Relaxed structures: AgCuIn2Se4

Shear strain was applied to AgCuIn2Se4 between [001] and [100]. The strain is the decrease of the right angle between them, in hundredths of a radian. Only the atoms relaxed in the strained cells.

AgCuIn2Se4 (I-4), relaxed in r2SCAN (our DFT code):
{"group": "I-4", "cell": {"a": 5.945, "c": 11.882}, "sites": [["Ag", "2a", 0, 0, 0], ["Cu", "2d", 0, 0.5, 0.75], ["In", "2b", 0, 0, 0.5], ["In", "2c", 0, 0.5, 0.25], ["Se", "8g", 0.2338, 0.2619, 0.6322]]}

AgCuIn2Se4 (I-4), relaxed in optPBE-vdW (VASP):
{"group": "I-4", "cell": {"a": 6.041, "c": 12.087}, "sites": [["Ag", "2a", 0, 0, 0], ["Cu", "2d", 0, 0.5, 0.75], ["In", "2b", 0, 0, 0.5], ["In", "2c", 0, 0.5, 0.25], ["Se", "8g", 0.2344, 0.2636, 0.6318]]}

AgCuIn2Se4 (I-4), relaxed in r2SCAN+D3(BJ)-ATM+SOC (our DFT code):
{"group": "I-4", "cell": {"a": 5.918, "c": 11.835}, "sites": [["Ag", "2a", 0, 0, 0], ["Cu", "2d", 0, 0.5, 0.75], ["In", "2b", 0, 0, 0.5], ["In", "2c", 0, 0.5, 0.25], ["Se", "8g", 0.2339, 0.2624, 0.6322]]}

AgCuIn2Se4 (I-4), relaxed in HSE06 (our DFT code):
{"group": "I-4", "cell": {"a": 5.978, "c": 11.871}, "sites": [["Ag", "2a", 0, 0, 0], ["Cu", "2d", 0, 0.5, 0.75], ["In", "2b", 0, 0, 0.5], ["In", "2c", 0, 0.5, 0.25], ["Se", "8g", 0.2356, 0.2569, 0.6315]]}

AgCuIn2Se4 (I-4), relaxed in HISS (our DFT code):
{"group": "I-4", "cell": {"a": 5.953, "c": 11.791}, "sites": [["Ag", "2a", 0, 0, 0], ["Cu", "2d", 0, 0.5, 0.75], ["In", "2b", 0, 0, 0.5], ["In", "2c", 0, 0.5, 0.25], ["Se", "8g", 0.2359, 0.2542, 0.6315]]}

AgCuIn2Se4 (I-4), +1.5% shear strain between [001] and [100], relaxed in r2SCAN (our DFT code):
8
Lattice="5.9194 -2.9281 2.9729 5.9638 3.0176 -2.9729 -5.9194 2.9281 2.9729" pbc="T T T"
Se 4.375 1.584 -1.402
Ag 0 0.006 0.031
In 5.941 0.046 0.008
Cu 2.993 3 0.002
Se 1.589 1.601 1.408
Se 7.517 1.452 1.549
In 2.971 0.013 2.973
Se -1.553 1.397 4.351

AgCuIn2Se4 (I-4), +1.5% shear strain between [001] and [100], relaxed in PBEsol (our DFT code):
8
Lattice="5.8892 -2.9002 2.9446 5.9333 2.9889 -2.9446 -5.8892 2.9002 2.9446" pbc="T T T"
Se 4.359 1.604 -1.393
Ag 0 0.005 0.026
In 5.911 0.045 0.008
Cu 2.977 2.969 0.005
Se 1.574 1.579 1.361
Se 7.475 1.442 1.567
In 2.956 0.014 2.947
Se -1.542 1.352 4.314

AgCuIn2Se4 (I-4), +1.5% shear strain between [001] and [100], relaxed in HSE06 (our DFT code):
8
Lattice="5.9139 -2.944 2.989 5.9582 3.034 -2.989 -5.9139 2.944 2.989" pbc="T T T"
Se 4.377 1.563 -1.42
Ag 0 0.003 0.03
In 5.936 0.047 0.006
Cu 2.99 3.017 0.003
Se 1.578 1.597 1.445
Se 7.503 1.471 1.528
In 2.968 0.013 2.989
Se -1.542 1.436 4.386

AgCuIn2Se4 (I-4), +1.5% shear strain between [001] and [100], relaxed in HISS (our DFT code):
8
Lattice="5.8733 -2.9321 2.9769 5.9173 3.0218 -2.9769 -5.8733 2.9321 2.9769" pbc="T T T"
Ag 5.917 3.02 -2.952
Se 4.349 1.544 -1.415
In 5.895 0.047 0.006
Cu 2.969 3.005 0.007
Se 7.453 1.465 1.504
Se 1.563 1.587 1.453
In 2.948 0.016 2.978
Se -1.53 1.448 4.372

AgCuIn2Se4 (I-4), +3% shear strain between [001] and [100], relaxed in r2SCAN (our DFT code):
8
Lattice="5.8972 -2.8834 2.9729 5.986 3.0624 -2.9729 -5.8972 2.8834 2.9729" pbc="T T T"
Se 4.379 1.609 -1.414
In 5.942 0.091 0.015
Cu 3.014 3.028 0.003
Ag -0.001 0.01 0.066
Se 1.606 1.618 1.399
Se 7.521 1.517 1.54
In 2.972 0.025 2.971
Se -1.534 1.378 4.338

AgCuIn2Se4 (I-4), +3% shear strain between [001] and [100], relaxed in PBEsol (our DFT code):
8
Lattice="5.8671 -2.8559 2.9446 5.9554 3.0332 -2.9446 -5.8671 2.8559 2.9446" pbc="T T T"
Se 4.364 1.631 -1.405
In 5.911 0.09 0.015
Cu 2.999 2.996 0.008
Ag 0 0.011 0.055
Se 1.591 1.595 1.353
Se 7.48 1.503 1.559
In 2.956 0.027 2.947
Se -1.524 1.334 4.302

AgCuIn2Se4 (I-4), +3% shear strain between [001] and [100], relaxed in HSE06 (our DFT code):
8
Lattice="5.8917 -2.899 2.989 5.9804 3.079 -2.989 -5.8917 2.899 2.989" pbc="T T T"
Se 4.381 1.594 -1.431
In 5.936 0.095 0.012
Cu 3.012 3.044 0.012
Ag 0 0.002 0.054
Se 1.591 1.611 1.436
Se 7.511 1.531 1.518
In 2.968 0.03 2.99
Se -1.523 1.421 4.377

AgCuIn2Se4 (I-4), +3% shear strain between [001] and [100], relaxed in HISS (our DFT code):
8
Lattice="5.8513 -2.8873 2.9769 5.9394 3.0666 -2.9769 -5.8513 2.8873 2.9769" pbc="T T T"
Ag 5.94 3.065 -2.924
Se 4.351 1.572 -1.426
In 5.895 0.095 0.012
Cu 2.991 3.033 0.013
Se 1.579 1.603 1.445
Se 7.459 1.526 1.494
In 2.948 0.03 2.978
Se -1.51 1.432 4.361

AgCuIn2Se4 (I-4), +4.5% shear strain between [001] and [100], relaxed in r2SCAN (our DFT code):
8
Lattice="5.875 -2.8386 2.9729 6.0082 3.1072 -2.9729 -5.875 2.8386 2.9729" pbc="T T T"
Se 4.383 1.636 -1.426
In 5.941 0.137 0.022
Cu 3.036 3.056 0.005
Ag 0 0.015 0.098
Se 1.624 1.636 1.39
Se 7.525 1.58 1.531
In 2.972 0.038 2.971
Se -1.515 1.358 4.327

AgCuIn2Se4 (I-4), +4.5% shear strain between [001] and [100], relaxed in PBEsol (our DFT code):
8
Lattice="5.845 -2.8116 2.9446 5.9775 3.0776 -2.9446 -5.845 2.8116 2.9446" pbc="T T T"
Se 4.37 1.659 -1.418
In 5.911 0.136 0.022
Cu 3.02 3.021 0.013
Ag 0 0.017 0.082
Se 1.607 1.611 1.346
Se 7.485 1.565 1.551
In 2.958 0.04 2.948
Se -1.507 1.317 4.289

AgCuIn2Se4 (I-4), +4.5% shear strain between [001] and [100], relaxed in optPBE-vdW (VASP):
8
Lattice="5.9758 -2.8842 3.0206 6.1113 3.1571 -3.0206 -5.9758 2.8842 3.0206" pbc="T T T"
Se 4.463 1.674 -1.452
In 6.043 0.139 0.022
Cu 3.088 3.105 0.007
Ag 0 0.014 0.097
Se 1.646 1.657 1.403
Se 7.651 1.608 1.566
In 3.023 0.04 3.018
Se -1.537 1.371 4.401

AgCuIn2Se4 (I-4), +4.5% shear strain between [001] and [100], relaxed in r2SCAN+D3(BJ)-ATM+SOC (our DFT code):
8
Lattice="5.8511 -2.8255 2.9591 5.9838 3.0928 -2.9591 -5.8511 2.8255 2.9591" pbc="T T T"
Se 4.365 1.629 -1.421
In 5.917 0.135 0.024
Cu 3.023 3.044 0.003
Ag -0.001 0.017 0.105
Se 1.619 1.63 1.38
Se 7.491 1.576 1.527
In 2.96 0.035 2.955
Se -1.507 1.346 4.306

AgCuIn2Se4 (I-4), +4.5% shear strain between [001] and [100], relaxed in HSE06 (our DFT code):
8
Lattice="5.8695 -2.854 2.989 6.0026 3.124 -2.989 -5.8695 2.854 2.989" pbc="T T T"
Se 4.384 1.624 -1.442
In 5.935 0.142 0.018
Cu 3.034 3.072 0.019
Ag 0.001 0.002 0.08
Se 1.606 1.627 1.427
Se 7.518 1.592 1.508
In 2.969 0.045 2.991
Se -1.503 1.404 4.366

AgCuIn2Se4 (I-4), +4.5% shear strain between [001] and [100], relaxed in HISS (our DFT code):
8
Lattice="5.8292 -2.8425 2.9769 5.9614 3.1114 -2.9769 -5.8292 2.8425 2.9769" pbc="T T T"
Ag 5.962 3.11 -2.898
Se 4.354 1.601 -1.437
In 5.895 0.142 0.018
Cu 3.013 3.061 0.02
Se 1.593 1.618 1.436
Se 7.466 1.587 1.485
In 2.949 0.046 2.979
Se -1.49 1.416 4.351

AgCuIn2Se4 (I-4), +4.5% shear strain between [001] and [100], relaxed in LDA (CP2K):
8
Lattice="5.8017 -2.7933 2.9254 5.9332 3.0576 -2.9254 -5.8017 2.7933 2.9254" pbc="T T T"
Se 4.341 1.653 -1.411
In 5.867 0.135 0.022
Cu 2.998 3 0.014
Ag 0 0.017 0.078
Se 1.592 1.598 1.334
Se 7.428 1.556 1.545
In 2.936 0.041 2.93
Se -1.495 1.305 4.264
